Relaxed structures: YPtNi

In YPtNi, every Pt atom was replaced by Ag or Au. Each began in the structure of YPtNi, and the atoms and the lattice relaxed within its symmetry.

YPtNi (Imma), relaxed in PBEsol (our DFT code):
{"group": "Imma", "cell": {"a": 5.075, "b": 5.38, "c": 7.246}, "sites": [["Ni", "4d", 0.25, 0.25, 0.75], ["Pt", "4a", 0, 0, 0], ["Y", "4e", 0, 0.25, 0.3796]]}

YPtNi (Imma), relaxed in SG4 (VASP):
{"group": "Imma", "cell": {"a": 5.079, "b": 5.374, "c": 7.249}, "sites": [["Ni", "4d", 0.25, 0.25, 0.75], ["Pt", "4a", 0, 0, 0], ["Y", "4e", 0, 0.25, 0.3792]]}

YPtNi (Imma), relaxed in r2SCAN+rVV10 (our DFT code):
{"group": "Imma", "cell": {"a": 5.084, "b": 5.411, "c": 7.265}, "sites": [["Ni", "4d", 0.25, 0.25, 0.75], ["Pt", "4a", 0, 0, 0], ["Y", "4e", 0, 0.25, 0.3801]]}

YPtNi (Imma), relaxed in HSE06 (our DFT code):
{"group": "Imma", "cell": {"a": 5.099, "b": 5.442, "c": 7.281}, "sites": [["Ni", "4d", 0.25, 0.25, 0.75], ["Pt", "4a", 0, 0, 0], ["Y", "4e", 0, 0.25, 0.3804]]}

YPtNi (Imma), relaxed in HSE12s+SOC (our DFT code):
{"group": "Imma", "cell": {"a": 5.097, "b": 5.438, "c": 7.254}, "sites": [["Ni", "4d", 0.25, 0.25, 0.75], ["Pt", "4a", 0, 0, 0], ["Y", "4e", 0, 0.25, 0.3802]]}

YPtNi (Imma), relaxed in LDA (SIESTA):
{"group": "Imma", "cell": {"a": 5.013, "b": 5.332, "c": 7.16}, "sites": [["Ni", "4d", 0.25, 0.25, 0.75], ["Pt", "4a", 0, 0, 0], ["Y", "4e", 0, 0.25, 0.3798]]}

YAgNi (Imma), relaxed in PBEsol (our DFT code):
{"group": "Imma", "cell": {"a": 5.307, "b": 5.474, "c": 7.286}, "sites": [["Ag", "4a", 0, 0, 0], ["Ni", "4d", 0.25, 0.25, 0.75], ["Y", "4e", 0, 0.25, 0.3868]]}

YAgNi (Imma), relaxed in SG4 (VASP):
{"group": "Imma", "cell": {"a": 5.316, "b": 5.455, "c": 7.318}, "sites": [["Ag", "4a", 0, 0, 0], ["Ni", "4d", 0.25, 0.25, 0.75], ["Y", "4e", 0, 0.25, 0.3855]]}

YAgNi (Imma), relaxed in r2SCAN+rVV10 (our DFT code):
{"group": "Imma", "cell": {"a": 5.342, "b": 5.508, "c": 7.304}, "sites": [["Ag", "4a", 0, 0, 0], ["Ni", "4d", 0.25, 0.25, 0.75], ["Y", "4e", 0, 0.25, 0.3872]]}

YAgNi (Imma), relaxed in HSE06 (our DFT code) (doubtful: it relaxed to a cell whose proportions differ from the given one's by over 8%):
{"group": "Imma", "cell": {"a": 5.427, "b": 5.948, "c": 6.906}, "sites": [["Ag", "4a", 0, 0, 0], ["Ni", "4d", 0.25, 0.25, 0.75], ["Y", "4e", 0, 0.25, 0.4034]]}

YAgNi (Imma), relaxed in LDA (SIESTA):
{"group": "Imma", "cell": {"a": 5.218, "b": 5.432, "c": 7.148}, "sites": [["Ag", "4a", 0, 0, 0], ["Ni", "4d", 0.25, 0.25, 0.75], ["Y", "4e", 0, 0.25, 0.3881]]}

YAuNi (Imma), relaxed in PBEsol (our DFT code):
{"group": "Imma", "cell": {"a": 5.25, "b": 5.492, "c": 7.283}, "sites": [["Au", "4a", 0, 0, 0], ["Ni", "4d", 0.25, 0.25, 0.75], ["Y", "4e", 0, 0.25, 0.3857]]}

YAuNi (Imma), relaxed in SG4 (VASP):
{"group": "Imma", "cell": {"a": 5.259, "b": 5.457, "c": 7.313}, "sites": [["Au", "4a", 0, 0, 0], ["Ni", "4d", 0.25, 0.25, 0.75], ["Y", "4e", 0, 0.25, 0.3842]]}

YAuNi (Imma), relaxed in r2SCAN+rVV10 (our DFT code):
{"group": "Imma", "cell": {"a": 5.256, "b": 5.568, "c": 7.268}, "sites": [["Au", "4a", 0, 0, 0], ["Ni", "4d", 0.25, 0.25, 0.75], ["Y", "4e", 0, 0.25, 0.3872]]}

YAuNi (Imma), relaxed in HSE06 (our DFT code):
{"group": "Imma", "cell": {"a": 5.296, "b": 5.705, "c": 7.187}, "sites": [["Au", "4a", 0, 0, 0], ["Ni", "4d", 0.25, 0.25, 0.75], ["Y", "4e", 0, 0.25, 0.3917]]}

YAuNi (Imma), relaxed in HSE12s+SOC (our DFT code) (doubtful: it relaxed to a cell whose proportions differ from the given one's by over 8%):
{"group": "Imma", "cell": {"a": 5.281, "b": 5.861, "c": 7.012}, "sites": [["Au", "4a", 0, 0, 0], ["Ni", "4d", 0.25, 0.25, 0.75], ["Y", "4e", 0, 0.25, 0.3967]]}

YAuNi (Imma), relaxed in LDA (SIESTA):
{"group": "Imma", "cell": {"a": 5.153, "b": 5.502, "c": 7.136}, "sites": [["Au", "4a", 0, 0, 0], ["Ni", "4d", 0.25, 0.25, 0.75], ["Y", "4e", 0, 0.25, 0.3879]]}

YAuNi (Imma), held on the lattice of YPtNi, relaxed in r2SCAN (our DFT code):
{"group": "Imma", "cell": {"a": 5.103, "b": 5.432, "c": 7.294}, "sites": [["Au", "4a", 0, 0, 0], ["Ni", "4d", 0.25, 0.25, 0.75], ["Y", "4e", 0, 0.25, 0.3853]]}

YAuNi (Imma), held on the lattice of YPtNi, relaxed in PBEsol (our DFT code):
{"group": "Imma", "cell": {"a": 5.075, "b": 5.38, "c": 7.246}, "sites": [["Au", "4a", 0, 0, 0], ["Ni", "4d", 0.25, 0.25, 0.75], ["Y", "4e", 0, 0.25, 0.3847]]}

YAuNi (Imma), held on the lattice of YPtNi, relaxed in SG4 (VASP):
{"group": "Imma", "cell": {"a": 5.078, "b": 5.375, "c": 7.249}, "sites": [["Au", "4a", 0, 0, 0], ["Ni", "4d", 0.25, 0.25, 0.75], ["Y", "4e", 0, 0.25, 0.3842]]}

YAuNi (Imma), held on the lattice of YPtNi, relaxed in r2SCAN+rVV10 (our DFT code):
{"group": "Imma", "cell": {"a": 5.084, "b": 5.411, "c": 7.265}, "sites": [["Au", "4a", 0, 0, 0], ["Ni", "4d", 0.25, 0.25, 0.75], ["Y", "4e", 0, 0.25, 0.385]]}

YAuNi (Imma), held on the lattice of YPtNi, relaxed in HSE06 (our DFT code):
{"group": "Imma", "cell": {"a": 5.099, "b": 5.442, "c": 7.281}, "sites": [["Au", "4a", 0, 0, 0], ["Ni", "4d", 0.25, 0.25, 0.75], ["Y", "4e", 0, 0.25, 0.3856]]}

YAuNi (Imma), held on the lattice of YPtNi, relaxed in HSE12s+SOC (our DFT code):
{"group": "Imma", "cell": {"a": 5.097, "b": 5.438, "c": 7.254}, "sites": [["Au", "4a", 0, 0, 0], ["Ni", "4d", 0.25, 0.25, 0.75], ["Y", "4e", 0, 0.25, 0.3853]]}

YAuNi (Imma), held on the lattice of YPtNi, relaxed in LDA (SIESTA):
{"group": "Imma", "cell": {"a": 5.013, "b": 5.333, "c": 7.16}, "sites": [["Au", "4a", 0, 0, 0], ["Ni", "4d", 0.25, 0.25, 0.75], ["Y", "4e", 0, 0.25, 0.3848]]}
